Bi2InSbTe6 (Cm)

This crystal was modelled from BiSbTe3 (C2/m; itself made from Sb2Te3 by substitution) by replacing 50% of the Sb by In in an ordered pattern.

How was it computed?
The DFT code relaxed the cell in PBE+D3(BJ), with the DFT code's soft PAW datasets, plane waves to 420 eV, Gaussian smearing of 0.02 eV. That geometry also served for the hybrid r2SCAN0+D4. A copy was also relaxed with the machine-learned potential PET-OMat-S+D3(BJ).

Computing times, on virtual CPUs of a shared Intel Xeon (Granite Rapids) server
Method | k-points | One run
PBE+D3(BJ) | 6×6×3 | 4.6 min on 1 CPU
r2SCAN+D3(BJ) | 6×6×3 | 5.9 min on 2 CPUs
r2SCAN0+D4 | 3×3×2 | 5.3 min on 4 CPUs
PET-OMat-S+D3(BJ) | n/a | under 1 s on 1 CPU
One run is the wall time to compute the 10-atom cell from scratch, at fixed geometry with those k-points, plus any analysis of its bands, orbitals and charges, which differs between methods.

Spin-orbit coupling is left out of the properties listed below, though the crystal holds Bi and Te.

Where are the atoms?
The crystal is monoclinic, Cm (No. 8), with a = 20.149 Å, b = 4.336 Å, c = 7.479 Å, β = 97.1°. Its sites are In 2a (0.5980, 0, 0.200); Sb 2a (0.4004, 0, 0.802); Te 2a (0.1801, 0, 0.382), 2a (0.3145, 0, 0.096), 2a (0.0028, 0, 0.007), 2a (0.6840, 0, 0.904), 2a (0.8159, 0, 0.615), 2a (0.5016, 0, 0.494); Bi 2a (0.9013, 0, 0.300), 2a (0.1015, 0, 0.699).

What is known of its stability?
At 0 K, PET-OMat-S+D3(BJ) finds no imaginary vibration in a supercell of 20 atoms.

What does the calculation predict?
Band gap (eV): PBE+D3(BJ) gives 0.06, r2SCAN0+D4 gives 0.85
Formation energy (eV/atom): PBE+D3(BJ) gives −0.200, PET-OMat-S+D3(BJ) gives −0.201
Volume per atom (Å³): PBE+D3(BJ) gives 32.41, PET-OMat-S+D3(BJ) gives 32.35
Bulk modulus (GPa): PET-OMat-S+D3(BJ) gives 35